Monoclinic MgCdGe2Bi2As2 from first principles

MgCdGe2Bi2As2 was built from MgCdGe2As4 (I-4) by replacing 50% of the As by Bi in an ordered pattern.

The geometry is from PBEsol (our DFT code, 420 eV cutoff) under symmetry constraints. Single-point runs followed with the hybrid r2SCAN0 (VASP). Values from the machine-learned potential PET-OMat-S follow a separate relaxation.

Computing times, on virtual CPUs of a shared AMD EPYC server
Method | k-points | One run
PBEsol (our DFT code) | 9×9×9 | 3 min on 2 CPUs
r2SCAN (VASP) | 9×9×9 | not given
TM (VASP) | 9×9×9 | not given
r2SCAN0 (VASP) | 3×3×3 | not given
HSE06 (our DFT code) | 9×9×9 | 1.8 min on 16 CPUs
PET-OMat-S | n/a | under 1 s on 1 CPU
One run is the wall time to compute the 8-atom cell from scratch, at fixed geometry with those k-points, plus any analysis of its bands, orbitals and charges, which differs between methods. Semilocal runs correct the energies, forces and stresses of r2SCAN0 (VASP) for a coarse k-mesh, and a single run's time leaves them out.

Spin-orbit coupling is left out of the properties listed below, though the crystal holds Bi. r2SCAN0 is a global hybrid on r2SCAN. r2SCAN0 typically makes a semiconductor's gap 0.7 eV too wide. A review of the runs doubts the band gap from r2SCAN0 (VASP), as the run may have ended in a false, metastable or unconverged electronic or spin state. A review of the runs doubts the band gap from r2SCAN0 (VASP), as the k-mesh, or the interpolation on it, may be too coarse.

The crystal is monoclinic (C2). Its primitive cell in extended XYZ format, in Å:
8
Lattice="-3.167 5.9907 -2.96 3.167 5.9907 2.96 3.2412 -5.9907 -3.0364" pbc="T T T"
Mg 0 11.529 0
Ge 0 5.959 0
Ge 0.037 3.055 -2.998
Bi 4.87 1.502 -1.486
Bi -1.629 7.493 -1.55
As 1.887 -1.456 -1.52
As 1.354 4.535 -1.516
Cd 3.204 3.327 -0.038

Property | Method and value
Band gap (eV) | PBEsol gives 0.00, r2SCAN0 gives 0.28
Formation energy (eV/atom) | PBEsol gives 0.028, PET-OMat-S gives 0.009
Volume per atom (Å³) | PBEsol gives 28.77, PET-OMat-S gives 30.48
Bulk modulus (GPa) | PET-OMat-S gives 38

It has no band gap in PBEsol. It has none in HSE06 either.

At 0 K, PET-OMat-S finds a vibration that is very soft or unstable. In PBEsol it is unstable against its elements.